Relaxed structures: In2Au2Sn

Films of In2Au2Sn with (010) faces were cut to different thicknesses. Each has the bulk's composition, and bare surfaces. Indices refer to the conventional cell of the ordered crystal (P21/m). The in-plane lattice was held at the bulk's, and all atoms relaxed.

In2Au2Sn (P21/m), relaxed in PBEsol:
{"group": "P2_1/m", "cell": {"a": 4.719, "b": 4.724, "c": 10.968, "beta": 102.22}, "sites": [["Au", "2e", 0.0364, 0.75, 0.0681], ["Au", "2e", 0.3227, 0.75, 0.6467], ["In", "2e", 0.1039, 0.25, 0.2022], ["In", "2e", 0.2488, 0.25, 0.5005], ["Sn", "2e", 0.4004, 0.25, 0.8023]]}

The (010) surface of In2Au2Sn (P21/m), 4.7 Å film, relaxed in r2SCAN:
10
Lattice="11.0081 -0.0184 0 -1.0046 4.643 0 0 0 15.3554" pbc="T T F"
Sn 1.697 2.798 6.221
Au 0.84 0.181 6.373
In 4.894 3.493 6.437
In 8.093 4.169 6.409
Au 6.933 1.493 6.759
Au 3.071 3.132 8.596
In 1.911 0.456 8.946
In 5.11 1.131 8.919
Au 9.164 4.444 8.982
Sn 8.307 1.826 9.134

The (010) surface of In2Au2Sn (P21/m), 4.7 Å film, relaxed in PBEsol:
10
Lattice="10.9669 -0.0071 0 -0.9961 4.6129 0 0 0 15.3554" pbc="T T F"
Sn 1.649 2.775 6.268
Au 0.786 0.173 6.408
In 8.031 4.147 6.415
In 4.871 3.48 6.467
Au 6.908 1.496 6.741
Au 3.063 3.11 8.615
In 1.94 0.459 8.94
In 5.1 1.126 8.889
Au 9.185 4.433 8.947
Sn 8.321 1.83 9.088

The (010) surface of In2Au2Sn (P21/m), 7.1 Å film, relaxed in r2SCAN:
15
Lattice="11.0081 -0.0184 0 -1.0046 4.643 0 0 0 17.7108" pbc="T T F"
Sn 1.61 2.785 6.309
In 8.005 4.154 6.266
Au 0.77 0.176 6.389
In 4.712 3.479 6.471
Au 6.814 1.487 6.684
In 2.018 0.478 8.855
In 5.101 1.122 8.855
Sn 8.474 1.854 8.855
Au 3.039 3.118 8.855
Au 9.25 4.451 8.855
Au 6.814 1.487 11.027
In 4.712 3.479 11.239
Au 0.77 0.176 11.322
Sn 1.61 2.785 11.402
In 8.005 4.154 11.445

The (010) surface of In2Au2Sn (P21/m), 7.1 Å film, relaxed in PBEsol:
15
Lattice="10.9669 -0.0071 0 -0.9961 4.6129 0 0 0 17.7108" pbc="T T F"
In 7.965 4.133 6.304
Au 0.735 0.175 6.423
Sn 1.577 2.768 6.363
In 4.71 3.464 6.498
Au 6.8 1.487 6.676
In 2.04 0.482 8.855
In 5.11 1.125 8.855
Sn 8.45 1.844 8.855
Au 3.053 3.106 8.855
Au 9.245 4.427 8.855
Au 6.8 1.487 11.035
In 4.71 3.464 11.213
Au 0.735 0.175 11.288
Sn 1.577 2.768 11.348
In 7.965 4.133 11.407

The (010) surface of In2Au2Sn (P21/m), 9.4 Å film, relaxed in r2SCAN:
20
Lattice="11.0081 -0.0184 0 -1.0046 4.643 0 0 0 20.0662" pbc="T T F"
In 8.028 4.191 6.233
Sn 1.711 2.8 6.335
Au 0.812 0.171 6.402
In 4.729 3.46 6.471
Au 6.833 1.493 6.633
In 2.109 0.451 8.797
Sn 8.492 1.866 8.82
Au 9.269 4.465 8.83
In 5.21 1.133 8.898
Au 3.119 3.103 8.923
Au 6.884 1.521 11.144
Au 0.735 0.16 11.236
Sn 1.512 2.759 11.247
In 4.793 3.491 11.169
In 7.894 4.174 11.269
Au 3.171 3.131 13.433
In 5.274 1.164 13.595
Sn 8.293 1.825 13.731
Au 9.192 4.454 13.664
In 1.975 0.433 13.833

The (010) surface of In2Au2Sn (P21/m), 9.4 Å film, relaxed in PBEsol:
20
Lattice="10.9669 -0.0071 0 -0.9961 4.6129 0 0 0 20.0662" pbc="T T F"
In 7.982 4.161 6.283
Au 0.776 0.163 6.441
Sn 1.671 2.774 6.398
In 4.723 3.447 6.511
Au 6.813 1.49 6.632
In 2.106 0.454 8.821
Sn 8.456 1.858 8.821
Au 9.26 4.446 8.838
In 5.198 1.133 8.896
Au 3.116 3.09 8.925
Au 6.855 1.516 11.141
Au 0.711 0.16 11.229
Sn 1.515 2.748 11.245
In 4.773 3.473 11.17
In 7.865 4.152 11.245
Au 3.158 3.116 13.434
In 5.247 1.159 13.555
Au 9.195 4.443 13.625
Sn 8.3 1.832 13.669
In 1.989 0.445 13.783
